Relaxed structures: Zr3Mo3N4

In Zr3Mo3N4, one Zr atom in 12 was replaced by Ta or W. All runs used one cell of 40 atoms, in which the atoms and the lattice relaxed.

Zr3Mo3N4 (R32), relaxed in HSE03:
{"group": "R32", "cell": {"a": 5.269, "c": 15.598}, "sites": [["Mo", "9e", 0, 0.3233, 0.5], ["N", "6c", 0, 0, 0.0976], ["N", "6c", 0, 0, 0.4186], ["Zr", "9d", 0, 0.6726, 0]]}

Ta substituting for Zr in Zr3Mo3N4 (R32), 1 in 12, relaxed in r2SCAN:
{"group": "C2", "cell": {"a": 12.095, "b": 10.56, "c": 8.046, "beta": 100.34}, "sites": [["Mo", "2a", 0, 0.3377, 0], ["Mo", "2a", 0, 0.8377, 0], ["Mo", "4c", 0.0813, 0.5829, 0.1639], ["Mo", "4c", 0.0815, 0.0812, 0.1627], ["Mo", "4c", 0.1683, 0.8292, 0.3377], ["Mo", "4c", 0.1693, 0.3321, 0.3399], ["Mo", "4c", 0.249, 0.0873, 0.5018], ["N", "4c", 0.0813, 0.5008, 0.9193], ["N", "4c", 0.0814, 0.0001, 0.918], ["N", "4c", 0.0965, 0.5039, 0.4047], ["N", "4c", 0.0972, 0.999, 0.4028], ["N", "4c", 0.1527, 0.2505, 0.0997], ["N", "4c", 0.1531, 0.7501, 0.0963], ["N", "4c", 0.1642, 0.7462, 0.5766], ["N", "4c", 0.168, 0.2511, 0.5818], ["Ta", "2b", 0, 0.6626, 0.5], ["Zr", "2b", 0, 0.1632, 0.5], ["Zr", "4c", 0.0809, 0.4193, 0.6647], ["Zr", "4c", 0.0814, 0.9153, 0.663], ["Zr", "4c", 0.1665, 0.6682, 0.8337], ["Zr", "4c", 0.1678, 0.1681, 0.8366], ["Zr", "4c", 0.2495, 0.4143, 0.0006]]}

Ta substituting for Zr in Zr3Mo3N4 (R32), 1 in 12, relaxed in PBEsol:
{"group": "C2", "cell": {"a": 12.011, "b": 10.483, "c": 7.989, "beta": 100.37}, "sites": [["Mo", "2a", 0, 0.3379, 0], ["Mo", "2a", 0, 0.8378, 0], ["Mo", "4c", 0.0809, 0.5826, 0.1636], ["Mo", "4c", 0.0814, 0.0812, 0.1625], ["Mo", "4c", 0.1681, 0.8292, 0.3378], ["Mo", "4c", 0.1695, 0.332, 0.3401], ["Mo", "4c", 0.2493, 0.0876, 0.5014], ["N", "4c", 0.0813, 0.0001, 0.9181], ["N", "4c", 0.0814, 0.5007, 0.9195], ["N", "4c", 0.096, 0.5035, 0.4048], ["N", "4c", 0.0971, 0.9992, 0.4029], ["N", "4c", 0.153, 0.2506, 0.0994], ["N", "4c", 0.1532, 0.75, 0.0962], ["N", "4c", 0.1644, 0.7466, 0.577], ["N", "4c", 0.1682, 0.2509, 0.5818], ["Ta", "2b", 0, 0.6622, 0.5], ["Zr", "2b", 0, 0.163, 0.5], ["Zr", "4c", 0.081, 0.4192, 0.6645], ["Zr", "4c", 0.0813, 0.9158, 0.6629], ["Zr", "4c", 0.1667, 0.6682, 0.8341], ["Zr", "4c", 0.168, 0.1682, 0.8369], ["Zr", "4c", 0.2496, 0.4139, 0.0006]]}

Ta substituting for Zr in Zr3Mo3N4 (R32), 1 in 12, relaxed in HSE03:
{"group": "C2", "cell": {"a": 12.022, "b": 10.505, "c": 8.001, "beta": 100.27}, "sites": [["Mo", "2a", 0, 0.3381, 0], ["Mo", "2a", 0, 0.8382, 0], ["Mo", "4c", 0.0811, 0.0812, 0.1622], ["Mo", "4c", 0.0811, 0.5824, 0.1635], ["Mo", "4c", 0.1687, 0.8289, 0.3387], ["Mo", "4c", 0.1697, 0.3318, 0.3404], ["Mo", "4c", 0.249, 0.088, 0.5019], ["N", "4c", 0.0812, 0.5007, 0.9197], ["N", "4c", 0.0813, 0.0002, 0.9181], ["N", "4c", 0.0968, 0.5037, 0.4044], ["N", "4c", 0.0974, 0.9991, 0.4027], ["N", "4c", 0.1527, 0.2504, 0.0997], ["N", "4c", 0.1528, 0.7501, 0.0968], ["N", "4c", 0.165, 0.7464, 0.577], ["N", "4c", 0.1679, 0.2511, 0.5819], ["Ta", "2b", 0, 0.6622, 0.5], ["Zr", "2b", 0, 0.1629, 0.5], ["Zr", "4c", 0.0807, 0.4194, 0.6646], ["Zr", "4c", 0.0813, 0.9153, 0.6627], ["Zr", "4c", 0.1665, 0.6683, 0.8342], ["Zr", "4c", 0.168, 0.1682, 0.8367], ["Zr", "4c", 0.2496, 0.4141, 0.0003]]}

Ta substituting for Zr in Zr3Mo3N4 (R32), 1 in 12, relaxed in HSE06:
{"group": "C2", "cell": {"a": 12.017, "b": 10.497, "c": 7.996, "beta": 100.3}, "sites": [["Mo", "2a", 0, 0.3381, 0], ["Mo", "2a", 0, 0.8381, 0], ["Mo", "4c", 0.081, 0.0812, 0.1622], ["Mo", "4c", 0.0812, 0.5825, 0.1636], ["Mo", "4c", 0.1688, 0.8288, 0.3389], ["Mo", "4c", 0.1698, 0.3317, 0.3405], ["Mo", "4c", 0.2488, 0.0881, 0.5019], ["N", "4c", 0.0811, 0.5007, 0.9198], ["N", "4c", 0.0813, 0.0002, 0.9181], ["N", "4c", 0.0969, 0.5037, 0.4044], ["N", "4c", 0.0974, 0.9991, 0.4027], ["N", "4c", 0.1527, 0.2504, 0.0998], ["N", "4c", 0.1528, 0.7501, 0.097], ["N", "4c", 0.1651, 0.7463, 0.577], ["N", "4c", 0.1678, 0.2512, 0.5819], ["Ta", "2b", 0, 0.6622, 0.5], ["Zr", "2b", 0, 0.1628, 0.5], ["Zr", "4c", 0.0805, 0.4194, 0.6647], ["Zr", "4c", 0.0813, 0.9152, 0.6628], ["Zr", "4c", 0.1665, 0.6684, 0.8344], ["Zr", "4c", 0.1679, 0.1682, 0.8367], ["Zr", "4c", 0.2496, 0.4142, 0.0001]]}

W substituting for Zr in Zr3Mo3N4 (R32), 1 in 12, relaxed in r2SCAN:
{"group": "C2", "cell": {"a": 12.115, "b": 10.532, "c": 8.03, "beta": 100.37}, "sites": [["Mo", "2a", 0, 0.3383, 0], ["Mo", "2a", 0, 0.8368, 0], ["Mo", "4c", 0.0813, 0.5841, 0.1642], ["Mo", "4c", 0.0816, 0.0811, 0.1636], ["Mo", "4c", 0.1685, 0.3321, 0.3401], ["Mo", "4c", 0.1694, 0.8282, 0.3383], ["Mo", "4c", 0.2477, 0.086, 0.5032], ["N", "4c", 0.0812, 0.5019, 0.919], ["N", "4c", 0.0815, 0.9999, 0.9178], ["N", "4c", 0.0963, 0.5061, 0.4051], ["N", "4c", 0.0966, 0.9976, 0.4036], ["N", "4c", 0.1524, 0.2509, 0.1007], ["N", "4c", 0.1537, 0.7502, 0.0951], ["N", "4c", 0.162, 0.7432, 0.5726], ["N", "4c", 0.1669, 0.252, 0.5812], ["W", "2b", 0, 0.6645, 0.5], ["Zr", "2b", 0, 0.1626, 0.5], ["Zr", "4c", 0.0801, 0.4211, 0.6635], ["Zr", "4c", 0.081, 0.9128, 0.6627], ["Zr", "4c", 0.1667, 0.6688, 0.8321], ["Zr", "4c", 0.1674, 0.1679, 0.8365], ["Zr", "4c", 0.249, 0.4149, 0.0001]]}

W substituting for Zr in Zr3Mo3N4 (R32), 1 in 12, relaxed in PBEsol:
{"group": "C2", "cell": {"a": 12.024, "b": 10.457, "c": 7.976, "beta": 100.39}, "sites": [["Mo", "2a", 0, 0.3383, 0], ["Mo", "2a", 0, 0.8371, 0], ["Mo", "4c", 0.0808, 0.5836, 0.1639], ["Mo", "4c", 0.0815, 0.0812, 0.1633], ["Mo", "4c", 0.1687, 0.3321, 0.3404], ["Mo", "4c", 0.169, 0.8282, 0.3384], ["Mo", "4c", 0.2481, 0.0865, 0.5025], ["N", "4c", 0.0813, 0.5016, 0.9194], ["N", "4c", 0.0813, 0.9999, 0.918], ["N", "4c", 0.0956, 0.5059, 0.4054], ["N", "4c", 0.0967, 0.998, 0.4036], ["N", "4c", 0.1528, 0.251, 0.1003], ["N", "4c", 0.1537, 0.7501, 0.095], ["N", "4c", 0.1619, 0.7438, 0.5732], ["N", "4c", 0.1673, 0.2517, 0.5813], ["W", "2b", 0, 0.6635, 0.5], ["Zr", "2b", 0, 0.1625, 0.5], ["Zr", "4c", 0.0803, 0.4208, 0.6637], ["Zr", "4c", 0.0809, 0.9136, 0.6624], ["Zr", "4c", 0.1667, 0.6687, 0.8324], ["Zr", "4c", 0.1678, 0.1681, 0.8369], ["Zr", "4c", 0.2492, 0.4145, 0.0004]]}

W substituting for Zr in Zr3Mo3N4 (R32), 1 in 12, relaxed in HSE03:
{"group": "C2", "cell": {"a": 12.043, "b": 10.474, "c": 7.986, "beta": 100.31}, "sites": [["Mo", "2a", 0, 0.3389, 0], ["Mo", "2a", 0, 0.837, 0], ["Mo", "4c", 0.0808, 0.5839, 0.164], ["Mo", "4c", 0.0813, 0.081, 0.163], ["Mo", "4c", 0.1692, 0.3317, 0.341], ["Mo", "4c", 0.1699, 0.8278, 0.3394], ["Mo", "4c", 0.2475, 0.0867, 0.5032], ["N", "4c", 0.0811, 0.5019, 0.9194], ["N", "4c", 0.0813, 0.9998, 0.9181], ["N", "4c", 0.0967, 0.5061, 0.405], ["N", "4c", 0.0968, 0.9977, 0.4035], ["N", "4c", 0.1523, 0.2509, 0.1009], ["N", "4c", 0.1535, 0.7501, 0.0955], ["N", "4c", 0.1631, 0.7437, 0.5734], ["N", "4c", 0.1668, 0.2519, 0.5816], ["W", "2b", 0, 0.6644, 0.5], ["Zr", "2b", 0, 0.1623, 0.5], ["Zr", "4c", 0.0797, 0.4214, 0.6633], ["Zr", "4c", 0.0807, 0.9127, 0.6626], ["Zr", "4c", 0.1669, 0.6689, 0.8327], ["Zr", "4c", 0.1674, 0.1679, 0.8368], ["Zr", "4c", 0.249, 0.4148, 0.9995]]}

W substituting for Zr in Zr3Mo3N4 (R32), 1 in 12, relaxed in HSE06:
{"group": "C2", "cell": {"a": 12.039, "b": 10.465, "c": 7.981, "beta": 100.33}, "sites": [["Mo", "2a", 0, 0.339, 0], ["Mo", "2a", 0, 0.8368, 0], ["Mo", "4c", 0.0809, 0.5839, 0.1642], ["Mo", "4c", 0.0814, 0.0811, 0.1631], ["Mo", "4c", 0.1693, 0.3317, 0.3412], ["Mo", "4c", 0.17, 0.8276, 0.3396], ["Mo", "4c", 0.2473, 0.0868, 0.5032], ["N", "4c", 0.081, 0.502, 0.9195], ["N", "4c", 0.0812, 0.9998, 0.9181], ["N", "4c", 0.0967, 0.9976, 0.4036], ["N", "4c", 0.0969, 0.5062, 0.4051], ["N", "4c", 0.1523, 0.251, 0.1011], ["N", "4c", 0.1535, 0.75, 0.0956], ["N", "4c", 0.1633, 0.7436, 0.5735], ["N", "4c", 0.1667, 0.252, 0.5817], ["W", "2b", 0, 0.6645, 0.5], ["Zr", "2b", 0, 0.1621, 0.5], ["Zr", "4c", 0.0795, 0.4214, 0.6633], ["Zr", "4c", 0.0807, 0.9125, 0.6627], ["Zr", "4c", 0.1669, 0.669, 0.8329], ["Zr", "4c", 0.1673, 0.1679, 0.8368], ["Zr", "4c", 0.249, 0.4148, 0.9992]]}
